Relaxed structures: In4GaBi5

Films of In4GaBi5 with (100) faces were cut to different thicknesses. Each has the bulk's composition, and bare surfaces. Indices refer to the conventional cell of the ordered crystal (I-4m2). On the cubic axes of the simpler crystal in which Ga and In aren't told apart, (100) is of the type {110}. The in-plane lattice was held at the bulk's, and all atoms relaxed.

The (100) surface of In4GaBi5 (I-4m2), 4.8 Å film, relaxed in PBE:
20
Lattice="4.8003 0 0 0 33.7487 0 0 0 15.4002" pbc="T T F"
Bi 0 4.836 6.083
Bi 0 11.588 6.141
Bi 0 25.06 6.103
Bi 0 31.905 6.152
Bi 0 18.17 6.326
In 2.4 3.587 7.254
In 2.4 23.865 7.337
In 2.4 10.385 7.367
Ga 2.4 17.103 7.43
In 2.4 30.68 7.351
Ga 0 0.229 7.97
In 0 13.806 8.049
In 0 27.259 8.033
In 0 6.991 8.063
In 0 20.461 8.147
Bi 2.4 1.296 9.074
Bi 2.4 15.031 9.248
Bi 2.4 8.185 9.297
Bi 2.4 21.711 9.317
Bi 2.4 28.463 9.259

The (100) surface of In4GaBi5 (I-4m2), 7.2 Å film, relaxed in PBE:
30
Lattice="4.8003 0 0 0 33.7487 0 0 0 17.8003" pbc="T T F"
Bi 0 5.085 6.201
Bi 0 11.949 6.203
Bi 0 25.367 6.201
Bi 0 18.416 6.254
Bi 0 32.302 6.324
In 2.4 3.567 7.003
In 2.4 10.434 6.991
Ga 2.4 17.121 7.037
In 2.4 23.852 6.987
In 2.4 30.733 7.011
Bi 2.4 1.295 8.9
In 0 6.33 8.9
Bi 2.4 8.177 8.9
In 0 13.21 8.9
Bi 2.4 15.047 8.9
In 0 19.764 8.9
Bi 2.4 21.592 8.9
In 0 26.619 8.9
Bi 2.4 28.458 8.9
Ga 0 33.399 8.9
In 2.4 3.567 10.798
In 2.4 10.434 10.809
Ga 2.4 17.121 10.763
In 2.4 23.852 10.814
In 2.4 30.733 10.79
Bi 0 18.416 11.546
Bi 0 32.302 11.476
Bi 0 5.085 11.599
Bi 0 11.949 11.597
Bi 0 25.367 11.599

The (100) surface of In4GaBi5 (I-4m2), 9.6 Å film, relaxed in PBE:
40
Lattice="4.8003 0 0 0 33.7487 0 0 0 20.2005" pbc="T T F"
Bi 0 5.031 6.112
Bi 0 25.286 6.091
Bi 0 11.92 6.17
Bi 0 18.353 6.248
Bi 0 32.253 6.256
In 2.4 3.633 7.107
In 2.4 23.902 7.103
In 2.4 10.518 7.156
Ga 2.4 17.176 7.205
In 2.4 30.798 7.154
In 0 6.558 8.642
In 0 26.823 8.617
In 0 13.432 8.717
In 0 19.983 8.727
Ga 0 33.602 8.692
Bi 2.4 1.389 9.007
Bi 2.4 28.544 9.027
Bi 2.4 8.28 9.065
Bi 2.4 15.164 9.129
Bi 2.4 21.718 9.067
Bi 0 4.844 11.134
Bi 0 25.154 11.136
Bi 0 32.038 11.072
Bi 0 11.67 11.173
Bi 0 18.264 11.193
In 2.4 3.108 11.474
Ga 2.4 16.728 11.508
In 2.4 30.306 11.484
In 2.4 9.948 11.583
In 2.4 23.433 11.558
Ga 0 0.301 12.996
In 0 13.923 13.047
In 0 27.393 13.044
In 0 7.028 13.097
In 0 20.507 13.094
Bi 2.4 15.378 13.945
Bi 2.4 1.478 13.953
Bi 2.4 28.794 14.03
Bi 2.4 8.411 14.109
Bi 2.4 21.905 14.088
